Tetragonal Sn3Ge3Se5Te from first principles

The starting structure is that of GeSe (Fm-3m), with 1/2 of the Ge replaced by Sn and 1/6 of the Se replaced by Te in one ordered arrangement.

VASP relaxed the cell in HSE06, with PBE PAW potentials (Ge_d, Se, Sn_d, Te_GW), a 500 eV cutoff, Gaussian smearing of 0.02 eV, 25% exact exchange screened at 0.2 1/Å, and energies, forces and stresses corrected to twice the k-points along each axis by r2SCAN's change. That geometry also served for G0W0@r2SCAN (VASP).

Computing times, on virtual CPUs of a shared Intel Xeon server
Method | k-points | One run
HSE06 (VASP) | 4×4×1 | 7.5 min on 16 CPUs
r2SCAN (VASP) | 7×7×2 | 4.5 min on 2 CPUs
r2SCANh (VASP) | 4×4×1 | 3.2 min on 16 CPUs
G0W0@r2SCAN (VASP) | 4×4×1 | 65 min on 16 CPUs
One run is the wall time to compute the 12-atom cell from scratch, at fixed geometry with those k-points, plus any analysis of its bands, orbitals and charges, which differs between methods. Semilocal runs correct the energies, forces and stresses of HSE06 (VASP) for a coarse k-mesh, and a single run's time leaves them out.

A machine-learned potential finds that this structure, once disturbed, distorts and gains at least 13 meV per atom. The G0W0@r2SCAN k-mesh misses a band edge, which was reached by a step of 0.18 eV along the r2SCAN bands. Spin-orbit coupling is left out of the properties listed below, though the crystal holds Te. The HSE06 k-mesh is coarse, which can put its gap about 0.05 eV off.

The crystal is tetragonal (P4mm). Its primitive cell in JSON:
{"lattice_angstrom": [[-4.1705, 0.0, 0.0], [0.0, -4.1705, 0.0], [0.0, 0.0, 17.9349]], "species": ["Ge", "Ge", "Ge", "Se", "Se", "Se", "Se", "Se", "Sn", "Sn", "Sn", "Te"], "fractional": [[0.5, 0.5, 0.1584], [0.0, 0.0, 0.3365], [0.5, 0.5, 0.4851], [0.5, 0.5, 0.3435], [0.0, 0.0, 0.4982], [0.5, 0.5, 0.6702], [0.0, 0.0, 0.8388], [0.5, 0.5, 0.0145], [0.0, 0.0, 0.9964], [0.0, 0.0, 0.6548], [0.5, 0.5, 0.8246], [0.0, 0.0, 0.179]]}

At 0 K, the machine-learned potential PET-OMat-S finds it unstable, with imaginary vibration at the zone centre (down to 103i cm⁻¹).

Band gap (eV): HSE06 gives 0.42, G0W0@r2SCAN gives 0.33
Formation energy (eV/atom): HSE06 gives −0.237
Volume per atom (Å³): HSE06 gives 26.00

In HSE06 the valence edge is mainly Se p and Sn s. SOGGA11 typically makes a semiconductor's gap 1.0 eV too narrow. SOGGA11 in the program VASP disagrees on the band gap, giving 0.00 eV. PBEsol in the program GPAW disagrees on the band gap, giving 0.00 eV. QSGW in the program VASP has no result, as its cycles of GW didn't settle.